Computed properties of Cs2Sn2Cl3Br3 (Pmmm)

This crystal was derived from Cs2Pb2Cl3Br3 (P-4m2; itself made from CsPbBr3 by substitution) by replacing Pb by Sn, then rearranging the Cl and Br atoms into a pattern of space group Pmmm.

We optimised the atoms and lattice with plane-wave PBE in GPAW, keeping the symmetry. We then ran r2SCAN (VASP) on the result. For comparison we relaxed it with the machine-learned potential PET-OMat-S.

Computing times, on virtual CPUs of a shared server
Method | k-points | One run
PBE (GPAW) | 5×5×3 | 4.1 min on 2 CPUs
r2SCAN (VASP) | 5×5×3 | not given
PBEsol0 (VASP) | 3×3×1 | not given
PET-OMat-S | n/a | under 1 s on 1 CPU
One run is the wall time to compute the 10-atom cell from scratch, at fixed geometry with those k-points, plus any analysis of its bands, orbitals and charges, which differs between methods.

A machine-learned potential finds that this structure, once disturbed, distorts and gains at least 13 meV per atom. The formation energy's elemental references include the Br2 molecule.

The crystal is orthorhombic (Pmmm). Its primitive cell in extended XYZ format, in Å:
10
Lattice="5.7657 0 0 0 5.8946 0 0 0 11.2059" pbc="T T T"
Cl 0 2.947 2.69
Cl 2.883 2.947 11.103
Cl 2.883 2.947 5.482
Br 2.883 0 8.292
Br 2.883 0 2.69
Br 0 2.947 8.292
Cs 0 0 11.141
Cs 0 0 5.444
Sn 2.883 2.947 2.69
Sn 2.883 2.947 8.292

Property | PBE | PET-OMat-S | r2SCAN
Band gap (eV) | 0.61 | n/a | 0.79
Formation energy (eV/atom) | −1.413 | −1.492 | n/a
Volume per atom (Å³) | 38.08 | 38.48 | n/a
Harmonic-mean electron mass (m_e) | 0.131 | n/a | 0.146
Harmonic-mean hole mass (m_e) | 0.08 | n/a | 0.09

In PBE the gap is direct; the valence edge is mainly Sn s and Br p; the conduction edge is mainly Sn p.

The measured band gap is 2.26 eV (Karmakar et al., 2020; on samples of about this composition whose sites are disordered), while PBE gives 0.61 eV.

At 0 K, PET-OMat-S finds it unstable, with imaginary vibration at the zone centre (down to 99i cm⁻¹).